Relaxed structures: Sc4AlGa3

Hydrostatic pressure was applied to Sc4AlGa3. The atoms and the lattice relaxed at each pressure.

Sc4AlGa3 (Cm), relaxed in PBEsol (our DFT code):
{"group": "Cm", "cell": {"a": 7.017, "b": 8.241, "c": 5.571, "beta": 108.01}, "sites": [["Al", "2a", 0.1127, 0, 0.852], ["Ga", "2a", 0.0622, 0.5, 0.8473], ["Ga", "4b", 0.1621, 0.2496, 0.1518], ["Sc", "2a", 0.4461, 0.5, 0.2977], ["Sc", "2a", 0.4559, 0, 0.3129], ["Sc", "4b", 0.2995, 0.2683, 0.6932]]}

Sc4AlGa3 (Cm), relaxed in SG4 (VASP):
{"group": "Cm", "cell": {"a": 7.012, "b": 8.262, "c": 5.584, "beta": 107.96}, "sites": [["Al", "2a", 0.1129, 0, 0.8525], ["Ga", "2a", 0.0625, 0.5, 0.8484], ["Ga", "4b", 0.1619, 0.2498, 0.1509], ["Sc", "2a", 0.4468, 0.5, 0.2983], ["Sc", "2a", 0.4553, 0, 0.3137], ["Sc", "4b", 0.2993, 0.268, 0.6926]]}

Sc4AlGa3 (Cm), relaxed in HSE06 (our DFT code):
{"group": "Cm", "cell": {"a": 7.158, "b": 8.289, "c": 5.62, "beta": 108.27}, "sites": [["Al", "2a", 0.112, 0, 0.852], ["Ga", "2a", 0.0614, 0.5, 0.8454], ["Ga", "4b", 0.1624, 0.2489, 0.1525], ["Sc", "2a", 0.4454, 0.5, 0.2972], ["Sc", "2a", 0.4567, 0, 0.3096], ["Sc", "4b", 0.2997, 0.2693, 0.6954]]}

Sc4AlGa3 (Cm), relaxed in LDA (CP2K):
{"group": "Cm", "cell": {"a": 6.971, "b": 8.122, "c": 5.498, "beta": 108.2}, "sites": [["Al", "2a", 0.1092, 0, 0.8516], ["Ga", "2a", 0.0648, 0.5, 0.846], ["Ga", "4b", 0.1625, 0.2491, 0.1527], ["Sc", "2a", 0.4454, 0.5, 0.2973], ["Sc", "2a", 0.4563, 0, 0.3108], ["Sc", "4b", 0.2996, 0.266, 0.6944]]}

Sc4AlGa3 (Cm), at 5 GPa, relaxed in r2SCAN (our DFT code) (doubtful: two programs disagree under PBEsol):
{"group": "Cm", "cell": {"a": 6.955, "b": 8.15, "c": 5.517, "beta": 108.03}, "sites": [["Al", "2a", 0.1144, 0, 0.8525], ["Ga", "2a", 0.0606, 0.5, 0.8486], ["Ga", "4b", 0.1619, 0.2495, 0.1506], ["Sc", "2a", 0.4467, 0.5, 0.2978], ["Sc", "2a", 0.4557, 0, 0.3141], ["Sc", "4b", 0.2994, 0.2695, 0.6929]]}

Sc4AlGa3 (Cm), at 5 GPa, relaxed in PBEsol (our DFT code) (doubtful: two programs disagree under PBEsol):
{"group": "Cm", "cell": {"a": 6.777, "b": 8.158, "c": 5.491, "beta": 107.52}, "sites": [["Al", "2a", 0.1173, 0, 0.8519], ["Ga", "2a", 0.0593, 0.5, 0.8504], ["Ga", "4b", 0.1613, 0.2501, 0.15], ["Sc", "2a", 0.4479, 0.5, 0.3009], ["Sc", "2a", 0.4551, 0, 0.3191], ["Sc", "4b", 0.299, 0.2698, 0.6889]]}

Sc4AlGa3 (Cm), at 5 GPa, relaxed in SG4 (VASP):
{"group": "Cm", "cell": {"a": 6.778, "b": 8.175, "c": 5.503, "beta": 107.51}, "sites": [["Al", "2a", 0.1175, 0, 0.8525], ["Ga", "2a", 0.0592, 0.5, 0.8511], ["Ga", "4b", 0.1612, 0.2502, 0.1492], ["Sc", "2a", 0.4486, 0.5, 0.3013], ["Sc", "2a", 0.4548, 0, 0.3195], ["Sc", "4b", 0.2987, 0.2697, 0.6886]]}

Sc4AlGa3 (Cm), at 5 GPa, relaxed in HSE06 (our DFT code):
{"group": "Cm", "cell": {"a": 6.928, "b": 8.194, "c": 5.537, "beta": 107.89}, "sites": [["Al", "2a", 0.1168, 0, 0.8516], ["Ga", "2a", 0.0575, 0.5, 0.8481], ["Ga", "4b", 0.162, 0.2495, 0.1507], ["Sc", "2a", 0.4476, 0.5, 0.2998], ["Sc", "2a", 0.4561, 0, 0.315], ["Sc", "4b", 0.2991, 0.2717, 0.692]]}

Sc4AlGa3 (Cm), at 10 GPa, relaxed in r2SCAN (our DFT code):
{"group": "Cm", "cell": {"a": 6.768, "b": 8.075, "c": 5.447, "beta": 107.59}, "sites": [["Al", "2a", 0.119, 0, 0.8522], ["Ga", "2a", 0.0577, 0.5, 0.8511], ["Ga", "4b", 0.161, 0.2499, 0.1491], ["Sc", "2a", 0.4478, 0.5, 0.2996], ["Sc", "2a", 0.4548, 0, 0.3191], ["Sc", "4b", 0.2994, 0.2716, 0.6898]]}

Sc4AlGa3 (Cm), at 10 GPa, relaxed in PBEsol (our DFT code):
{"group": "Cm", "cell": {"a": 6.584, "b": 8.092, "c": 5.426, "beta": 107.16}, "sites": [["Al", "2a", 0.1181, 0, 0.8524], ["Ga", "2a", 0.0599, 0.5, 0.8528], ["Ga", "4b", 0.1606, 0.2505, 0.1485], ["Sc", "2a", 0.4497, 0.5, 0.3044], ["Sc", "2a", 0.4544, 0, 0.3234], ["Sc", "4b", 0.2983, 0.269, 0.685]]}

Sc4AlGa3 (Cm), at 10 GPa, relaxed in SG4 (VASP):
{"group": "Cm", "cell": {"a": 6.591, "b": 8.107, "c": 5.437, "beta": 107.17}, "sites": [["Al", "2a", 0.1179, 0, 0.8529], ["Ga", "2a", 0.0602, 0.5, 0.8535], ["Ga", "4b", 0.1607, 0.2505, 0.1479], ["Sc", "2a", 0.4502, 0.5, 0.3046], ["Sc", "2a", 0.4542, 0, 0.3237], ["Sc", "4b", 0.2981, 0.2688, 0.6849]]}

Sc4AlGa3 (Cm), at 10 GPa, relaxed in HSE06 (our DFT code):
{"group": "Cm", "cell": {"a": 6.772, "b": 8.104, "c": 5.459, "beta": 107.55}, "sites": [["Al", "2a", 0.1196, 0, 0.851], ["Ga", "2a", 0.0563, 0.5, 0.8502], ["Ga", "4b", 0.1612, 0.2498, 0.1497], ["Sc", "2a", 0.4481, 0.5, 0.3008], ["Sc", "2a", 0.4548, 0, 0.3186], ["Sc", "4b", 0.2994, 0.2729, 0.69]]}

Sc4AlGa3 (Cm), at 20 GPa, relaxed in r2SCAN (our DFT code):
{"group": "Cm", "cell": {"a": 6.484, "b": 7.952, "c": 5.34, "beta": 107.06}, "sites": [["Al", "2a", 0.1211, 0, 0.8528], ["Ga", "2a", 0.0579, 0.5, 0.855], ["Ga", "4b", 0.16, 0.2505, 0.1467], ["Sc", "2a", 0.45, 0.5, 0.3041], ["Sc", "2a", 0.4538, 0, 0.3257], ["Sc", "4b", 0.2986, 0.2714, 0.6845]]}

Sc4AlGa3 (Cm), at 20 GPa, relaxed in PBEsol (our DFT code):
{"group": "Cm", "cell": {"a": 6.287, "b": 7.978, "c": 5.334, "beta": 106.8}, "sites": [["Al", "2a", 0.1141, 0, 0.8552], ["Ga", "2a", 0.0653, 0.5, 0.8567], ["Ga", "4b", 0.1601, 0.251, 0.1451], ["Sc", "2a", 0.4533, 0.5, 0.3119], ["Sc", "2a", 0.4548, 0, 0.3294], ["Sc", "4b", 0.2962, 0.2651, 0.6783]]}

Sc4AlGa3 (Cm), at 20 GPa, relaxed in SG4 (VASP):
{"group": "Cm", "cell": {"a": 6.297, "b": 7.992, "c": 5.339, "beta": 106.7}, "sites": [["Al", "2a", 0.115, 0, 0.8553], ["Ga", "2a", 0.0655, 0.5, 0.8573], ["Ga", "4b", 0.1596, 0.2509, 0.1448], ["Sc", "2a", 0.4528, 0.5, 0.3114], ["Sc", "2a", 0.4541, 0, 0.3295], ["Sc", "4b", 0.2967, 0.2653, 0.6785]]}

Sc4AlGa3 (Cm), at 20 GPa, relaxed in HSE06 (our DFT code):
{"group": "Cm", "cell": {"a": 6.513, "b": 7.965, "c": 5.347, "beta": 107.14}, "sites": [["Al", "2a", 0.1206, 0, 0.8514], ["Ga", "2a", 0.0574, 0.5, 0.8535], ["Ga", "4b", 0.1603, 0.2502, 0.1478], ["Sc", "2a", 0.4497, 0.5, 0.304], ["Sc", "2a", 0.454, 0, 0.3237], ["Sc", "4b", 0.2989, 0.272, 0.6858]]}

Sc4AlGa3 (Cm), at 20 GPa, relaxed in LDA (CP2K):
{"group": "Cm", "cell": {"a": 6.28, "b": 7.879, "c": 5.272, "beta": 106.79}, "sites": [["Al", "2a", 0.1193, 0, 0.8531], ["Ga", "2a", 0.0599, 0.5, 0.8558], ["Ga", "4b", 0.16, 0.2505, 0.1461], ["Sc", "2a", 0.4517, 0.5, 0.3087], ["Sc", "2a", 0.4541, 0, 0.329], ["Sc", "4b", 0.2975, 0.2689, 0.6806]]}
